Computed properties of Ba2LuPO6 (Fm-3m)

This crystal was modelled from Ba2LuSbO6 (Fm-3m) by replacing Sb by P.

r2SCAN: meta-GGA DFT (VASP), gave the structure
HSE06: hybrid DFT (VASP), at the r2SCAN geometry

Computing times, on virtual CPUs of a shared AMD EPYC server
Method | k-points | One run
r2SCAN (VASP) | 6×6×6 | 4 min on 1 CPU
r2SCAN-L (VASP) | 6×6×6 | 2.2 min on 1 CPU
HSE06 (VASP) | 3×3×3 | 4.6 min on 8 CPUs
DD-r2SCANH (VASP) | 3×3×3 | 3.9 min on 8 CPUs
HSE06+BSE (VASP) | 5×5×5 | 9.2 min on 16 CPUs
One run is the wall time to compute the 10-atom cell from scratch, at fixed geometry with those k-points, plus any analysis of its bands, orbitals and charges, which differs between methods. One run of DD-r2SCANH (VASP) leaves out the run for its permittivity. The time of a method with +BSE in its name includes its semilocal bands and screening, but not the run whose gap it borrows.

The formation energy's elemental references include orthorhombic P. For the thermal conductivity, force constants were fitted to randomly displaced supercells, with k-meshes of their own, for the phonons' Boltzmann equation with three-phonon, four-phonon and isotope scattering. The crystal is perfect, ordered and at its 0 K volume, and conduction and scattering by electrons are left out. With r2SCAN or PBEsol, half of about 90 measured crystals came within a fifth and nine in ten within a factor of 2, not counting the softest and most anharmonic, for which no value is given. Where no program gave Born charges under r2SCAN, PBEsol's were used, which in eleven tests changed a value by up to 4%. A learned potential lacks long-range dipole forces, and is typically 10 to 25% from DFT.

The crystal is cubic (Fm-3m). Its primitive cell in POSCAR format:
Ba2LuPO6
1.0
0 3.9826 3.9826
3.9826 0 3.9826
3.9826 3.9826 0
O P Ba Lu
6 1 2 1
Direct
0.7202 0.2798 0.2798
0.2798 0.7202 0.7202
0.2798 0.7202 0.2798
0.7202 0.2798 0.7202
0.2798 0.2798 0.7202
0.7202 0.7202 0.2798
0.5 0.5 0.5
0.25 0.25 0.25
0.75 0.75 0.75
0 0 0

Band gap (eV): r2SCAN gives 5.21, HSE06 gives 6.28
Formation energy (eV/atom): r2SCAN gives −3.059
Volume per atom (Å³): r2SCAN gives 12.63
Mean lattice thermal conductivity at 300 K (W/(m K)): r2SCAN gives 9.79

In r2SCAN the gap is direct; the valence edge is mainly O p. The machine-learned potential PET-OMat-S disagrees on the mean lattice thermal conductivity at 300 K, giving 6.92 W/(m K). Excitons were added by the Bethe-Salpeter equation (HSE06+BSE, in VASP), on PBEsol bands moved rigidly to the gap of HSE06. The equation's k-mesh and limited bands can put its refractive index 5% off, or 10% near the absorption edge. HSE06's gap is often 1 to 3 eV too narrow in a wide-gap crystal, and about 1 eV in a thin film, which puts the excitons too low by as much, and an index up to 15% too high. In HSE06+BSE, the mean refractive index at 589 nm is 2.11.

At 0 K, r2SCAN finds no imaginary vibration at the zone centre.